Relaxed structures: BaCu2In

In BaCu2In, one In atom in 8 was replaced by Ga, Cd or Sn. All runs used one cell of 32 atoms, in which the atoms and the lattice relaxed.

BaCu2In (R-3m), relaxed in HSE06:
{"group": "R-3m", "cell": {"a": 4.574, "c": 17.121}, "sites": [["Ba", "3a", 0, 0, 0], ["Cu", "6c", 0, 0, 0.1865], ["In", "3b", 0, 0, 0.5]]}

Ga substituting for In in BaCu2In (R-3m), 1 in 8, relaxed in r2SCAN:
{"group": "R-3m", "cell": {"a": 8.982, "c": 34.122}, "sites": [["Ba", "6c", 0, 0, 0.2505], ["Ba", "18h", 0.0013, 0.5007, 0.7498], ["Cu", "6c", 0, 0, 0.1569], ["Cu", "6c", 0, 0, 0.3438], ["Cu", "18h", 0.0001, 0.5001, 0.1568], ["Cu", "18h", 0.0133, 0.5066, 0.6573], ["Ga", "3a", 0, 0, 0], ["In", "3b", 0, 0, 0.5], ["In", "9d", 0, 0.5, 0.5], ["In", "9e", 0, 0.5, 0]]}

Ga substituting for In in BaCu2In (R-3m), 1 in 8, relaxed in PBEsol:
{"group": "R-3m", "cell": {"a": 8.918, "c": 33.389}, "sites": [["Ba", "6c", 0, 0, 0.2495], ["Ba", "18h", 0.0015, 0.5008, 0.2498], ["Cu", "6c", 0, 0, 0.1559], ["Cu", "6c", 0, 0, 0.3434], ["Cu", "18h", 0.0001, 0.5, 0.6564], ["Cu", "18h", 0.0127, 0.5064, 0.1569], ["Ga", "3b", 0, 0, 0.5], ["In", "3a", 0, 0, 0], ["In", "9d", 0, 0.5, 0.5], ["In", "9e", 0, 0.5, 0]]}

Ga substituting for In in BaCu2In (R-3m), 1 in 8, relaxed in HSE06:
{"group": "R-3m", "cell": {"a": 9.093, "c": 34.24}, "sites": [["Ba", "6c", 0, 0, 0.2504], ["Ba", "18h", 0.0013, 0.5006, 0.7498], ["Cu", "6c", 0, 0, 0.1568], ["Cu", "6c", 0, 0, 0.3439], ["Cu", "18h", 0.0001, 0.5, 0.1566], ["Cu", "18h", 0.0122, 0.5061, 0.6571], ["Ga", "3a", 0, 0, 0], ["In", "3b", 0, 0, 0.5], ["In", "9d", 0, 0.5, 0.5], ["In", "9e", 0, 0.5, 0]]}

Cd substituting for In in BaCu2In (R-3m), 1 in 8, relaxed in r2SCAN:
{"group": "R-3m", "cell": {"a": 9.043, "c": 34.004}, "sites": [["Ba", "6c", 0, 0, 0.2501], ["Ba", "18h", 0.0009, 0.5004, 0.2502], ["Cd", "3a", 0, 0, 0], ["Cu", "6c", 0, 0, 0.1564], ["Cu", "6c", 0, 0, 0.344], ["Cu", "18h", 0.0001, 0.5, 0.1568], ["Cu", "18h", 0.0004, 0.5002, 0.6573], ["In", "3b", 0, 0, 0.5], ["In", "9d", 0, 0.5, 0.5], ["In", "9e", 0, 0.5, 0]]}

Cd substituting for In in BaCu2In (R-3m), 1 in 8, relaxed in PBEsol:
{"group": "R-3m", "cell": {"a": 8.978, "c": 33.23}, "sites": [["Ba", "6c", 0, 0, 0.2499], ["Ba", "18h", 0.0004, 0.5002, 0.7502], ["Cd", "3b", 0, 0, 0.5], ["Cu", "6c", 0, 0, 0.1557], ["Cu", "6c", 0, 0, 0.3439], ["Cu", "18h", 0.0001, 0.5, 0.6564], ["Cu", "18h", 0.0005, 0.5003, 0.1568], ["In", "3a", 0, 0, 0], ["In", "9d", 0, 0.5, 0.5], ["In", "9e", 0, 0.5, 0]]}

Cd substituting for In in BaCu2In (R-3m), 1 in 8, relaxed in HSE06:
{"group": "R-3m", "cell": {"a": 9.162, "c": 34.075}, "sites": [["Ba", "6c", 0, 0, 0.2502], ["Ba", "18h", 0.0019, 0.501, 0.2502], ["Cd", "3a", 0, 0, 0], ["Cu", "6c", 0, 0, 0.1563], ["Cu", "6c", 0, 0, 0.3445], ["Cu", "18h", 0.0001, 0.5, 0.1566], ["Cu", "18h", 0.0008, 0.5004, 0.343], ["In", "3b", 0, 0, 0.5], ["In", "9d", 0, 0.5, 0.5], ["In", "9e", 0, 0.5, 0]]}

Sn substituting for In in BaCu2In (R-3m), 1 in 8, relaxed in r2SCAN:
{"group": "R-3m", "cell": {"a": 9.036, "c": 34.102}, "sites": [["Ba", "6c", 0, 0, 0.2496], ["Ba", "18h", 0.0024, 0.5012, 0.7499], ["Cu", "6c", 0, 0, 0.1569], ["Cu", "6c", 0, 0, 0.3422], ["Cu", "18h", 0.0003, 0.5002, 0.157], ["Cu", "18h", 0.0007, 0.5003, 0.3434], ["In", "3b", 0, 0, 0.5], ["In", "9d", 0, 0.5, 0.5], ["In", "9e", 0, 0.5, 0], ["Sn", "3a", 0, 0, 0]]}

Sn substituting for In in BaCu2In (R-3m), 1 in 8, relaxed in PBEsol:
{"group": "R-3m", "cell": {"a": 8.967, "c": 33.37}, "sites": [["Ba", "6c", 0, 0, 0.2504], ["Ba", "18h", 0.0027, 0.5014, 0.25], ["Cu", "6c", 0, 0, 0.1574], ["Cu", "6c", 0, 0, 0.3434], ["Cu", "18h", 0.0003, 0.5001, 0.6566], ["Cu", "18h", 0.0005, 0.5002, 0.8438], ["In", "3a", 0, 0, 0], ["In", "9d", 0, 0.5, 0.5], ["In", "9e", 0, 0.5, 0], ["Sn", "3b", 0, 0, 0.5]]}

Sn substituting for In in BaCu2In (R-3m), 1 in 8, relaxed in HSE06:
{"group": "R-3m", "cell": {"a": 9.144, "c": 34.161}, "sites": [["Ba", "6c", 0, 0, 0.2503], ["Ba", "18h", 0.0029, 0.5015, 0.2496], ["Cu", "6c", 0, 0, 0.1576], ["Cu", "6c", 0, 0, 0.3433], ["Cu", "18h", 0, 0.5, 0.8436], ["Cu", "18h", 0.0003, 0.5001, 0.6569], ["In", "3a", 0, 0, 0], ["In", "9d", 0, 0.5, 0.5], ["In", "9e", 0, 0.5, 0], ["Sn", "3b", 0, 0, 0.5]]}
